Relaxed structures: TiSi2

The outermost plane of Si on both faces of a (001) film of TiSi2 was replaced by Al, V or Sn. The film has 12 atoms in its cell. They relaxed, at the in-plane lattice that an earlier step gave it.

A (001) film of TiSi2, about 7 Å thick, relaxed in PBE (CP2K):
12
Lattice="3.5176 0 0 -1.7588 6.6736 0 0 0 18.3364" pbc="T T F"
Si -0.001 6.036 6.367
Ti -0.001 1.332 6.535
Si 1.758 3.357 6.489
Si -0.001 3.326 8.214
Ti 1.758 5.34 8.242
Si 1.758 0.796 8.272
Ti -0.001 1.334 10.094
Si 1.758 3.348 10.123
Si -0.001 5.878 10.064
Si -0.001 3.317 11.848
Ti 1.758 5.341 11.802
Si 1.758 0.638 11.969

A (001) film of TiSi2, about 7 Å thick, with Al for the outermost Si, relaxed in PBE (CP2K):
12
Lattice="3.5176 0 0 -1.7588 6.6736 0 0 0 18.5328" pbc="T T F"
Al -0.001 5.675 6.287
Al 1.758 3.375 6.361
Ti -0.001 1.216 6.553
Si 1.758 0.668 8.262
Si -0.001 3.36 8.295
Ti 1.758 5.338 8.501
Ti -0.001 1.336 10.032
Si 1.758 3.314 10.237
Si -0.001 6.006 10.271
Ti 1.758 5.457 11.98
Al 1.758 0.999 12.245
Al -0.001 3.299 12.171

A (001) film of TiSi2, about 7 Å thick, with Sn for the outermost Si, relaxed in PBEsol (VASP):
12
Lattice="3.5176 0 0 -1.7588 6.6736 0 0 0 18.5328" pbc="T T F"
Sn -0.001 5.878 6.063
Sn 1.758 3.418 6.2
Ti -0.001 1.321 6.701
Si 1.758 0.746 8.351
Si -0.001 3.332 8.382
Ti 1.758 5.346 8.418
Ti -0.001 1.327 10.115
Si 1.758 3.341 10.15
Si -0.001 5.928 10.182
Ti 1.758 5.352 11.832
Sn -0.001 3.255 12.333
Sn 1.758 0.795 12.47

A (001) film of TiSi2, about 7 Å thick, with Sn for the outermost Si, relaxed in PBE (CP2K):
12
Lattice="3.5176 0 0 -1.7588 6.6736 0 0 0 18.5328" pbc="T T F"
Sn -0.001 5.877 5.894
Sn 1.758 3.398 6.094
Ti -0.001 1.292 6.71
Si 1.758 0.761 8.362
Si -0.001 3.325 8.378
Ti 1.758 5.344 8.386
Ti -0.001 1.329 10.146
Si 1.758 3.349 10.155
Si -0.001 5.913 10.17
Ti 1.758 5.381 11.823
Sn -0.001 3.276 12.439
Sn 1.758 0.796 12.639
